Relaxed structures: YPdZnGe2

One point defect at a time was put into YPdZnGe2: Zn vacancy; Zn-on-Pd antisite; Ge-on-Pd antisite. The perfect cell has 25 atoms. Its lattice was held, and the atoms relaxed.

YPdZnGe2 (I-4m2), relaxed in PBEsol:
{"group": "I-4m2", "cell": {"a": 4.057, "c": 10.671}, "sites": [["Ge", "4e", 0, 0, 0.3867], ["Pd", "2c", 0, 0.5, 0.25], ["Y", "2a", 0, 0, 0], ["Zn", "2d", 0, 0.5, 0.75]]}

A neutral Zn vacancy in YPdZnGe2 (I-4m2), 25-atom cell, relaxed in r2SCAN:
{"group": "I-4", "cell": {"a": 9.157, "c": 10.715}, "sites": [["Ge", "4e", 0, 0, 0.3861], ["Ge", "8g", 0.0883, 0.3218, 0.1238], ["Ge", "8g", 0.0994, 0.2989, 0.8931], ["Pd", "2d", 0, 0.5, 0.75], ["Pd", "8g", 0.1024, 0.8035, 0.2502], ["Y", "2a", 0, 0, 0], ["Y", "8g", 0.101, 0.2989, 0.4991], ["Zn", "8g", 0.1056, 0.7982, 0.7553]]}

A neutral Zn vacancy in YPdZnGe2 (I-4m2), 25-atom cell, relaxed in PBEsol:
{"group": "I-4", "cell": {"a": 9.071, "c": 10.671}, "sites": [["Ge", "4e", 0, 0, 0.3858], ["Ge", "8g", 0.0849, 0.3284, 0.127], ["Ge", "8g", 0.0992, 0.3001, 0.895], ["Pd", "2d", 0, 0.5, 0.75], ["Pd", "8g", 0.1037, 0.8046, 0.2494], ["Y", "2a", 0, 0, 0], ["Y", "8g", 0.102, 0.2969, 0.5008], ["Zn", "8g", 0.1064, 0.7981, 0.7569]]}

A neutral Zn-on-Pd antisite in YPdZnGe2 (I-4m2), 25-atom cell, relaxed in r2SCAN:
{"group": "I-4", "cell": {"a": 9.157, "c": 10.715}, "sites": [["Ge", "4e", 0, 0, 0.1127], ["Ge", "8g", 0.0972, 0.3008, 0.6126], ["Ge", "8g", 0.0986, 0.301, 0.3854], ["Pd", "8g", 0.1028, 0.7999, 0.7512], ["Y", "2b", 0, 0, 0.5], ["Y", "8g", 0.1006, 0.2978, 0.9987], ["Zn", "2c", 0, 0.5, 0.25], ["Zn", "2d", 0, 0.5, 0.75], ["Zn", "8g", 0.1024, 0.8045, 0.2502]]}

A neutral Zn-on-Pd antisite in YPdZnGe2 (I-4m2), 25-atom cell, relaxed in PBEsol:
{"group": "I-4", "cell": {"a": 9.071, "c": 10.671}, "sites": [["Ge", "4e", 0, 0, 0.1126], ["Ge", "8g", 0.0977, 0.3003, 0.6132], ["Ge", "8g", 0.0989, 0.3006, 0.3861], ["Pd", "8g", 0.1026, 0.8003, 0.7511], ["Y", "2b", 0, 0, 0.5], ["Y", "8g", 0.1004, 0.2984, 0.9992], ["Zn", "2c", 0, 0.5, 0.25], ["Zn", "2d", 0, 0.5, 0.75], ["Zn", "8g", 0.1016, 0.8034, 0.2498]]}

A neutral Ge-on-Pd antisite in YPdZnGe2 (I-4m2), 25-atom cell, relaxed in r2SCAN:
{"group": "I-4", "cell": {"a": 9.157, "c": 10.715}, "sites": [["Ge", "2c", 0, 0.5, 0.25], ["Ge", "4e", 0, 0, 0.1121], ["Ge", "8g", 0.0943, 0.2958, 0.6172], ["Ge", "8g", 0.0995, 0.3006, 0.3914], ["Pd", "8g", 0.111, 0.8024, 0.7529], ["Y", "2b", 0, 0, 0.5], ["Y", "8g", 0.0998, 0.2975, 0.9962], ["Zn", "2d", 0, 0.5, 0.75], ["Zn", "8g", 0.0989, 0.8038, 0.2483]]}

A neutral Ge-on-Pd antisite in YPdZnGe2 (I-4m2), 25-atom cell, relaxed in PBEsol:
{"group": "I-4", "cell": {"a": 9.071, "c": 10.671}, "sites": [["Ge", "2c", 0, 0.5, 0.25], ["Ge", "4e", 0, 0, 0.1121], ["Ge", "8g", 0.0953, 0.2946, 0.6193], ["Ge", "8g", 0.0998, 0.2996, 0.3939], ["Pd", "8g", 0.1108, 0.8036, 0.7525], ["Y", "2b", 0, 0, 0.5], ["Y", "8g", 0.099, 0.2987, 0.9968], ["Zn", "2d", 0, 0.5, 0.75], ["Zn", "8g", 0.0974, 0.8009, 0.2472]]}
